Relaxed structures: Sb2SeTe2

In Sb2SeTe2, one Te atom in 12 (site 2 of 4) was replaced by Cl, As or Br. All runs used one cell of 30 atoms, in which the atoms and the lattice relaxed.

Sb2SeTe2 (P1), relaxed in PBE+D3(BJ) (VASP):
30
Lattice="7.2527 -4.1853 0.0114 -2.4058 4.1787 9.8159 -7.2592 -8.3817 0.0002" pbc="T T T"
Se -3.616 -10.474 0.016
Se -3.614 -6.285 0.013
Se 3.641 -6.281 0.02
Te -0.021 -8.379 0.074
Te -0.019 -4.19 0.07
Te -0.017 -0.001 0.066
Sb -4.727 -8.383 1.868
Sb -4.725 -4.194 1.864
Sb 2.53 -4.19 1.872
Sb -1.312 -10.475 1.971
Sb -1.31 -6.286 1.967
Sb -1.308 -2.097 1.963
Se -2.453 -8.381 3.493
Se -2.45 -4.192 3.49
Se 4.804 -4.189 3.497
Te -6.015 -6.288 3.564
Te 1.239 -6.284 3.572
Te 1.242 -2.095 3.568
Te -7.272 -4.2 6.142
Te -0.017 -4.197 6.149
Te -0.015 -0.008 6.145
Te -3.61 -6.294 6.269
Te -3.608 -2.105 6.266
Te 3.647 -2.101 6.273
Sb -1.157 -6.29 7.938
Sb -1.155 -2.101 7.934
Sb -1.153 2.088 7.93
Sb -4.878 -4.198 7.984
Sb -4.876 -0.009 7.98
Sb 2.379 -0.005 7.987

Cl substituting for Te (site 2 of 4) in Sb2SeTe2 (P1), 1 in 12, relaxed in PBE+D3(BJ) (VASP):
30
Lattice="7.3551 -4.2062 -0.0122 -2.5048 4.1419 9.7257 -7.2957 -8.309 0.0662" pbc="T T T"
Se -3.613 -6.254 0.047
Se -3.604 -10.394 0.077
Cl 0.007 -8.341 0.13
Te -0.015 -4.188 0.083
Te -0.001 0.021 0.088
Sb 2.551 -4.185 1.829
Sb -4.741 -8.33 1.916
Sb -4.786 -4.174 1.854
Sb -1.289 -2.06 1.888
Sb -1.325 -6.294 1.994
Sb -1.307 -10.426 2.06
Se -2.525 -4.28 3.387
Se 4.895 -4.112 3.434
Te 1.253 -2.114 3.534
Se -2.442 -8.34 3.566
Te 1.287 -6.278 3.556
Te -6.063 -6.235 3.62
Te -0.045 -4.203 6.054
Te -0.067 -0.054 6.124
Te -3.656 -6.284 6.24
Te -7.327 -4.119 6.242
Te -3.666 -2.099 6.196
Te 3.67 -2.121 6.207
Sb -1.183 -2.117 7.821
Sb -1.17 -6.246 7.879
Sb -4.932 -4.184 7.947
Sb 2.378 -0.052 7.915
Sb -4.973 -0.003 7.902
Sb -1.233 2.038 7.936
Se 1.219 -2.146 9.735

As substituting for Te (site 2 of 4) in Sb2SeTe2 (P1), 1 in 12, relaxed in PBE+D3(BJ) (VASP):
30
Lattice="7.1824 -4.115 0.0046 -2.3809 4.1271 9.7662 -7.2401 -8.3294 0.0085" pbc="T T T"
Se -3.629 -10.379 0.019
Se -3.615 -6.23 0.016
Se 3.584 -6.204 0.027
As -0.056 -8.301 0.073
Te -0.035 -4.135 0.054
Te -0.011 -0.03 0.071
Sb -1.26 -10.244 1.824
Sb 2.361 -8.276 1.771
Sb -1.264 -6.302 1.821
Sb -4.732 -8.295 1.919
Sb 2.509 -4.128 1.881
Sb -1.367 -2.104 2.028
Se -2.495 -4.192 3.423
Se -2.434 -8.29 3.486
Se 4.762 -4.102 3.482
Te -6.013 -6.197 3.591
Te 1.194 -6.204 3.554
Te 1.214 -2.054 3.602
Te -0.087 -4.192 6.112
Te -0.049 -0.084 6.129
Te -3.604 -6.251 6.238
Te -7.204 -4.134 6.191
Te -3.585 -2.148 6.21
Te 3.617 -2.077 6.171
Sb -1.115 2.075 7.83
Sb -4.847 -0.053 7.87
Sb 2.355 -0.006 7.908
Sb -1.241 -6.177 8.027
Sb -1.229 -2.184 8.006
Sb -4.754 -4.186 8.054

Br substituting for Te (site 2 of 4) in Sb2SeTe2 (P1), 1 in 12, relaxed in PBE+D3(BJ) (VASP):
30
Lattice="7.374 -4.2186 -0.0109 -2.5166 4.1419 9.7448 -7.2987 -8.3065 0.0732" pbc="T T T"
Se -3.597 -10.403 0.087
Br 0.026 -8.349 0.125
Se -3.614 -6.251 0.057
Te -0.005 -4.192 0.088
Te -0.005 0.026 0.085
Sb 2.561 -4.195 1.837
Sb -4.736 -8.332 1.908
Sb -4.751 -4.17 1.903
Sb -1.281 -2.062 1.892
Sb -1.329 -6.271 2.044
Sb -1.312 -10.464 2.095
Se -2.497 -4.242 3.45
Se 4.893 -4.156 3.459
Te 1.263 -2.112 3.534
Se -2.446 -8.343 3.574
Te 1.295 -6.283 3.575
Te -6.06 -6.242 3.623
Te -0.028 -4.209 6.074
Te -0.057 -0.038 6.123
Te -7.36 -4.151 6.204
Te -3.678 -2.094 6.22
Te 3.669 -2.139 6.237
Te -3.66 -6.292 6.256
Sb -1.174 -2.1 7.816
Sb -1.155 -6.281 7.856
Sb -4.974 -4.186 7.927
Sb 2.376 -0.057 7.936
Sb -4.987 -0.001 7.943
Sb -1.244 2.039 7.946
Se 1.221 -2.153 9.758
